Mg7La (P4/mmm)

The starting structure is that of LaIn3 (Pm-3m), with In replaced by Mg and half of the La replaced by Mg in one ordered arrangement.

Method
The geometry is from PBEsol (our DFT code, 420 eV cutoff) under symmetry constraints. Values from the machine-learned potential SevenNet-l3i5 follow a separate relaxation.

Computing times, on virtual CPUs of a shared Intel Xeon (Granite Rapids) server
Method | k-points | One run
PBEsol (our DFT code) | 7×7×4 | 34 s on 1 CPU
r2SCAN (our DFT code) | 7×7×4 | 39 s on 1 CPU
SevenNet-l3i5 | n/a | under 1 s on 1 CPU
One run is the wall time to compute the 8-atom cell from scratch, at fixed geometry with those k-points, plus any analysis of its bands, orbitals and charges, which differs between methods.

The density of states is a broadened average over interpolated bands, and can be 20% or more from the value at the Fermi level itself.

Properties
Property | Method and value
Formation energy (eV/atom) | PBEsol gives −0.034, SevenNet-l3i5 gives −0.024
Volume per atom (Å³) | PBEsol gives 24.59, SevenNet-l3i5 gives 25.47
Bulk modulus (GPa) | PBEsol gives 37, SevenNet-l3i5 gives 35
Density of states at E_F (states/eV per atom) | PBEsol gives 0.54
Shear modulus (GPa) | PBEsol gives 23, SevenNet-l3i5 gives 11
Highest phonon at Γ (cm⁻¹) | PBEsol gives 239, SevenNet-l3i5 gives 204

It has no band gap in PBEsol. Local-orbital PBE+D4 in the program CP2K has no result, as its relaxation didn't settle in 14 steps.

Stability
At 0 K, PBEsol finds no imaginary vibration at the zone centre, though SevenNet-l3i5 finds it unstable, with imaginary vibration in a supercell of 64 atoms (down to 41i cm⁻¹).

Structure
The crystal is tetragonal (P4/mmm). Its primitive cell in POSCAR format:
Mg7La
1.0
-4.9694 0 0
0 -4.9694 0
0 0 7.9674
Mg La
7 1
Direct
0 0.5 0.2691
0.5 0.5 0
0.5 0 0.2691
0 0.5 0.7309
0.5 0.5 0.5
0.5 0 0.7309
0 0 0.5
0 0 0